Relaxed structures: YZn

In YZn, every Zn atom was replaced by Cd or Hg. Each began in the structure of YZn, and the atoms and the lattice relaxed within its symmetry.

YHg (Pm-3m), relaxed in optB88-vdW (CP2K):
{"group": "Pm-3m", "cell": {"a": 3.72}, "sites": [["Hg", "1b", 0.5, 0.5, 0.5], ["Y", "1a", 0, 0, 0]]}

YCd (Pm-3m), held on the lattice of YZn, relaxed in PBEsol (VASP):
{"group": "Pm-3m", "cell": {"a": 3.52}, "sites": [["Cd", "1b", 0.5, 0.5, 0.5], ["Y", "1a", 0, 0, 0]]}

YCd (Pm-3m), held on the lattice of YZn, relaxed in r2SCAN (VASP):
{"group": "Pm-3m", "cell": {"a": 3.565}, "sites": [["Cd", "1b", 0.5, 0.5, 0.5], ["Y", "1a", 0, 0, 0]]}

YCd (Pm-3m), held on the lattice of YZn, relaxed in optB88-vdW (CP2K):
{"group": "Pm-3m", "cell": {"a": 3.57}, "sites": [["Cd", "1b", 0.5, 0.5, 0.5], ["Y", "1a", 0, 0, 0]]}
